Crystal record: Hf3ZrNi4Ga2Sb2 (C2)

This crystal was derived from Zr2Ni2GaSb (I-42d) by replacing 75% of the Zr by Hf in an ordered pattern.

Structure relaxed by HSE06 in the program VASP. Relaxed separately: r2SCAN (VASP) and the machine-learned potential SevenNet-l3i5.

Computing times, on virtual CPUs of a shared Intel Xeon server
Method | k-points | One run
HSE06 (VASP) | 2×2×2 | 6.6 min on 16 CPUs
r2SCAN (VASP) | 6×6×6 | 8.4 min on 16 CPUs
SevenNet-l3i5 | n/a | under 1 s on 1 CPU
One run is the wall time to compute the 12-atom cell from scratch, at fixed geometry with those k-points, plus any analysis of its bands, orbitals and charges, which differs between methods. Semilocal runs correct the energies, forces and stresses of HSE06 (VASP) for a coarse k-mesh, and a single run's time leaves them out.

The properties listed below are for a state with no moment on Ni. Spin-orbit coupling is left out of the properties listed below, though the crystal holds Sb. The HSE06 k-mesh is coarse, which can put its gap about 0.1 eV off.

Band gap (eV): HSE06 gives 0.64, r2SCAN gives 0.57
Formation energy (eV/atom): HSE06 gives −0.797, r2SCAN gives −0.749, SevenNet-l3i5 gives −0.655
Volume per atom (Å³): HSE06 gives 17.57, r2SCAN gives 17.69, SevenNet-l3i5 gives 18.41
Bulk modulus (GPa): SevenNet-l3i5 gives 133
Harmonic-mean hole mass (m_e): r2SCAN gives 0.57

In HSE06 the gap is direct.

At 0 K, SevenNet-l3i5 finds no imaginary vibration at the zone centre.

{"space_group": "C2 (No. 5)", "abc_angstrom": [8.42, 11.894, 5.954], "angles": [90, 134.98, 90], "sites": [["Ni", "4c", 0.2495, 0.6256, 0.0007], ["Ni", "4c", 0.2508, 0.3746, 0.4983], ["Ga", "2b", 0, 0.2494, 0.5], ["Ga", "2a", 0, 0.0001, 0], ["Hf", "2b", 0, 0.0075, 0.5], ["Zr", "2b", 0, 0.4924, 0.5], ["Hf", "2a", 0, 0.2424, 0], ["Hf", "2a", 0, 0.7577, 0], ["Sb", "2b", 0, 0.7501, 0.5], ["Sb", "2a", 0, 0.5001, 0]]}